Relaxed structures: Al3PAs2

In Al3PAs2, every P atom was replaced by N or Sb. Each began in the structure of Al3PAs2, and the atoms and the lattice relaxed within its symmetry.

Al3PAs2 (I-4m2), relaxed in PBEsol (VASP):
{"group": "I-4m2", "cell": {"a": 3.97, "c": 16.805}, "sites": [["Al", "2a", 0, 0, 0], ["Al", "4e", 0, 0, 0.3293], ["As", "4f", 0, 0.5, 0.0854], ["P", "2d", 0, 0.5, 0.75]]}

Al3PAs2 (I-4m2), relaxed in vdW-DF-cx (SIESTA):
{"group": "I-4m2", "cell": {"a": 4.002, "c": 16.946}, "sites": [["Al", "2a", 0, 0, 0], ["Al", "4e", 0, 0, 0.3294], ["As", "4f", 0, 0.5, 0.0854], ["P", "2d", 0, 0.5, 0.75]]}

Al3NAs2 (I-4m2), relaxed in PBEsol (VASP):
{"group": "I-4m2", "cell": {"a": 3.743, "c": 15.153}, "sites": [["Al", "2a", 0, 0, 0], ["Al", "4e", 0, 0, 0.302], ["As", "4f", 0, 0.5, 0.0986], ["N", "2d", 0, 0.5, 0.75]]}

Al3SbAs2 (I-4m2), relaxed in vdW-DF-cx (SIESTA):
{"group": "I-4m2", "cell": {"a": 4.169, "c": 17.636}, "sites": [["Al", "2a", 0, 0, 0], ["Al", "4e", 0, 0, 0.3419], ["As", "4f", 0, 0.5, 0.0788], ["Sb", "2d", 0, 0.5, 0.75]]}
